Crystal record: Mo2TiVO8 (Cmmm)

Mo2TiVO8 was modelled from W2TiVO8 (Cmmm; itself made from TiO2 by substitution) by replacing W by Mo.

We optimised the atoms and lattice with plane-wave r2SCAN in our DFT code, keeping the symmetry. For comparison we relaxed it with the hybrid HSE06 (our DFT code) and PBEsol (our DFT code).

Computing times, on virtual CPUs of a shared AMD EPYC server
Method | k-points | One run
r2SCAN (our DFT code) | 7×7×6 | 2.2 min on 1 CPU
r2SCAN (VASP) | 7×7×6 | not given
PBEsol (our DFT code) | 7×7×6 | 79 s on 1 CPU
r2SCAN (our DFT code, second run) | 7×7×6 | 1.9 min on 2 CPUs
HSE06 (our DFT code) | 7×7×6 | 76 s on 8 CPUs
HISS (our DFT code) | 7×7×6 | 85 s on 8 CPUs
One run is the wall time to compute the 12-atom cell from scratch, at fixed geometry with those k-points, plus any analysis of its bands, orbitals and charges, which differs between methods.

r2SCAN tends to overstate a metal's moments. HSE06 tends to make a metal's bands too wide and its moments too large, so a GGA is often nearer to measurement. The density of states is a broadened average over interpolated bands, and can be 20% or more from the value at the Fermi level itself. Bulk Mo2TiVO8 was computed with parallel spins. At its relaxed geometry under PBEsol, the lower of two antiparallel starts ends about 20 meV per magnetic atom lower, so the moment, gap and stability given are not the ground state's. That test may not hold for r2SCAN, which finds much larger moments.

The crystal is orthorhombic (Cmmm). Its primitive cell in extended XYZ format, in Å:
12
Lattice="3.2875 -3.378 0 3.2875 3.378 0 0 0 5.729" pbc="T T T"
O 3.288 1.342 0
O 5.234 0 4.301
O 1.341 0 4.301
O 3.288 -1.342 0
O 3.288 1.487 2.864
O 5.234 0 1.428
O 1.341 0 1.428
O 3.288 -1.487 2.864
Ti 0 0 0
V 0 0 2.864
Mo 3.288 0 4.169
Mo 3.288 0 1.56

Property | r2SCAN | HSE06 | PBEsol
Formation energy (eV/atom) | −2.522 | −2.375 | n/a
Spin moment per atom (μB) | 0.25 | 0.25 | 0.10
Volume per atom (Å³) | 10.60 | 10.51 | n/a
Density of states within 0.4 eV of E_F (states/eV per atom) | 0.31 | 0.12 | 0.44

It has no band gap in r2SCAN, and the states at the Fermi level are mainly Mo d and V d. It has none in HSE06 either. PBEsol+DMFT in the program w2dynamics has no result, as it moved more charge than its fixed density allows.

At 0 K, the machine-learned potential PET-OMat-S finds it unstable against strain.